Hexagonal La2PtAs2 from first principles

The starting structure is a calculated one, made by putting other elements into a structure from the Materials Project or the Crystallography Open Database and relaxing it with the learned potential PET-OMat.

r2SCAN: meta-GGA DFT (VASP), gave the structure
PBEsol: plane-wave DFT (VASP), relaxed for itself
PET-OMAD-S: machine-learned potential, relaxed for itself
N12: plane-wave DFT (VASP), relaxed for itself

Computing times, on virtual CPUs of a shared Intel Xeon server
Method | k-points | One run
r2SCAN (VASP) | 8×8×2 | 4.9 min on 2 CPUs
PBEsol (VASP) | 8×8×2 | 3.8 min on 1 CPU
N12 (VASP) | 8×8×2 | 2.5 min on 2 CPUs
HSE06 (VASP) | 8×8×2 | 15 min on 16 CPUs
PET-OMAD-S | n/a | under 1 s on 1 CPU
One run is the wall time to compute the 10-atom cell from scratch, at fixed geometry with those k-points, plus any analysis of its bands, orbitals and charges, which differs between methods. HSE06 (VASP) takes its exact exchange from every second k-point along each axis.

N12 is a nonseparable gradient functional of the Minnesota family, fitted to molecules and solids. The density of states is a broadened average over interpolated bands, and can be 20% or more from the value at the Fermi level itself.

The crystal is hexagonal (P63/mmc). Its primitive cell in POSCAR format:
La2PtAs2
1.0
-2.1876 3.789 0
-2.1876 -3.789 0
0 0 15.3311
As La Pt
4 4 2
Direct
0 0 0
0 0 0.5
0.3333 0.6667 0.25
0.6667 0.3333 0.75
0.3333 0.6667 0.6178
0.6667 0.3333 0.3822
0.6667 0.3333 0.1178
0.3333 0.6667 0.8822
0 0 0.25
0 0 0.75

Formation energy (eV/atom): r2SCAN gives −1.631, PBEsol gives −1.395, PET-OMAD-S gives −1.384, N12 gives −1.350
Volume per atom (Å³): r2SCAN gives 25.42, PBEsol gives 24.58, PET-OMAD-S gives 24.56, N12 gives 24.38
Bulk modulus (GPa): PET-OMAD-S gives 87
Density of states at E_F (states/eV per atom): r2SCAN gives 0.15, PBEsol gives 0.20, N12 gives 0.19

It has no band gap in r2SCAN. It has none in HSE06 either. PBEsol in the program GPAW has no result, as it didn't converge within the allowed steps.

At 0 K, PET-OMAD-S finds it unstable, with imaginary vibration at the zone centre (down to 28i cm⁻¹).